Crystal record: CaZn4Al2 (I4/mmm)

The starting structure is a calculated one from the Alexandria database (agm005944361).

r2SCAN: meta-GGA DFT (our DFT code), gave the structure
PBEsol: plane-wave DFT (our DFT code), relaxed for itself
MACE-MPA-0: machine-learned potential, relaxed for itself

Computing times, on virtual CPUs of a shared AMD EPYC server
Method | k-points | One run
r2SCAN (our DFT code) | 9×9×9 | 38 s on 1 CPU
r2SCAN (GPAW) | 9×9×9 | not given
PBEsol (our DFT code) | 9×9×9 | 27 s on 1 CPU
r2SCAN+D3(BJ)-ATM (our DFT code) | 9×9×9 | 30 s on 1 CPU
HSE06 (our DFT code) | 9×9×9 | 52 s on 8 CPUs
MACE-MPA-0 | n/a | under 1 s on 1 CPU
One run is the wall time to compute the 7-atom cell from scratch, at fixed geometry with those k-points, plus any analysis of its bands, orbitals and charges, which differs between methods.

The density of states is a broadened average over interpolated bands, and can be 20% or more from the value at the Fermi level itself.

The crystal is tetragonal (I4/mmm). Its primitive cell in extended XYZ format, in Å:
7
Lattice="-3.3915 3.3915 2.5915 3.3915 -3.3915 2.5915 3.3915 3.3915 -2.5915" pbc="T T T"
Al 0 3.392 1.296
Al 3.392 0 1.296
Ca 0 0 0
Zn 2.09 2.09 0
Zn 1.301 1.301 2.592
Zn 1.301 -1.301 2.592
Zn -1.301 1.301 2.592

Formation energy (eV/atom): r2SCAN gives −0.153, PBEsol gives −0.142, MACE-MPA-0 gives −0.154
Volume per atom (Å³): r2SCAN gives 17.03, PBEsol gives 16.87, MACE-MPA-0 gives 17.50
Bulk modulus (GPa): MACE-MPA-0 gives 54
Density of states at E_F (states/eV per atom): r2SCAN gives 0.39, PBEsol gives 0.42
Highest phonon at Γ (cm⁻¹): PBEsol gives 428, MACE-MPA-0 gives 360

It has no band gap in r2SCAN. It has none in HSE06 either.

At 0 K, MACE-MPA-0 finds no imaginary vibration in a supercell of 56 atoms.